Relaxed structures: CrTiCN

Biaxial strain was applied to CrTiCN in the (001) plane. Positive strain is tensile. Indices refer to the conventional cell of the ordered crystal (Cm). On the hexagonal axes of the simpler crystal in which C and N aren't told apart, (001) is of the type {0001}. The atoms and the rest of the lattice relaxed, so that the only stress is the imposed one.

CrTiCN (Cm), +1% biaxial strain in the (001) plane, spin-polarized, relaxed in PBEsol (Quantum ESPRESSO):
{"group": "Cm", "cell": {"a": 5.112, "b": 3.02, "c": 5.024, "beta": 110.27}, "sites": [["C", "2a", 0.4952, 0.5, 0.9887], ["Cr", "2a", 0.2542, 0, 0.7593], ["N", "2a", 0.0011, 0.5, 0.5037], ["Ti", "2a", 0.2495, 0.5, 0.2484]]}

CrTiCN (Cm), +2% biaxial strain in the (001) plane, spin-polarized, relaxed in PBEsol (Quantum ESPRESSO):
{"group": "Cm", "cell": {"a": 5.163, "b": 3.05, "c": 5.005, "beta": 110.57}, "sites": [["C", "2a", 0.4953, 0.5, 0.9889], ["Cr", "2a", 0.254, 0, 0.7588], ["N", "2a", 0.001, 0.5, 0.5037], ["Ti", "2a", 0.2497, 0.5, 0.2486]]}

CrTiCN (Cm), +3% biaxial strain in the (001) plane, spin-polarized, relaxed in PBEsol (Quantum ESPRESSO):
{"group": "Cm", "cell": {"a": 5.213, "b": 3.08, "c": 4.986, "beta": 110.86}, "sites": [["C", "2a", 0.4953, 0.5, 0.9892], ["Cr", "2a", 0.2538, 0, 0.7584], ["N", "2a", 0.001, 0.5, 0.5037], ["Ti", "2a", 0.2499, 0.5, 0.2488]]}

CrTiCN (Cm), +3% biaxial strain in the (001) plane, other dimensions held, spin-polarized, relaxed in PBEsol (Quantum ESPRESSO):
{"group": "Cm", "cell": {"a": 5.213, "b": 3.08, "c": 5.061, "beta": 110.53}, "sites": [["C", "2a", 0.4954, 0.5, 0.9894], ["Cr", "2a", 0.2545, 0, 0.7596], ["N", "2a", 0.0005, 0.5, 0.5025], ["Ti", "2a", 0.2496, 0.5, 0.2484]]}
